Relaxed structures: SnSSe

Superlattices of SnSSe and SnSTe were built with (0001) interfaces. Each has n planes of Se and then n of Te, and n was varied. Each stands free: its atoms and lattice relaxed, so the two kinds of layer share one in-plane lattice. The two pure crystals are given unstrained, in the same structure.

Sn2S2TeSe (P3m1), 1 + 1 superlattice, relaxed in PBE+D3(BJ):
{"group": "P3m1", "cell": {"a": 3.798, "c": 12.152}, "sites": [["S", "1c", "2/3", "1/3", 0.3819], ["S", "1c", "2/3", "1/3", 0.8617], ["Se", "1a", 0, 0, 0.6337], ["Sn", "1b", "1/3", "2/3", 0.5024], ["Sn", "1b", "1/3", "2/3", 0.9809], ["Te", "1a", 0, 0, 0.1394]]}

Sn2S2TeSe (P3m1), 2 + 2 superlattice, relaxed in PBE+D3(BJ):
{"group": "P3m1", "cell": {"a": 3.797, "c": 24.252}, "sites": [["S", "1c", "2/3", "1/3", 0.1847], ["S", "1c", "2/3", "1/3", 0.4454], ["S", "1c", "2/3", "1/3", 0.6865], ["S", "1c", "2/3", "1/3", 0.9262], ["Se", "1a", 0, 0, 0.5715], ["Se", "1a", 0, 0, 0.8122], ["Sn", "1b", "1/3", "2/3", 0.2452], ["Sn", "1b", "1/3", "2/3", 0.5058], ["Sn", "1b", "1/3", "2/3", 0.7463], ["Sn", "1b", "1/3", "2/3", 0.986], ["Te", "1a", 0, 0, 0.0656], ["Te", "1a", 0, 0, 0.3245]]}

SnSTe (P3m1), relaxed in PBE+D3(BJ):
{"group": "P3m1", "cell": {"a": 3.854, "c": 6.171}, "sites": [["S", "1b", "1/3", "2/3", 0.7408], ["Sn", "1a", 0, 0, 0.9762], ["Te", "1c", "2/3", "1/3", 0.283]]}
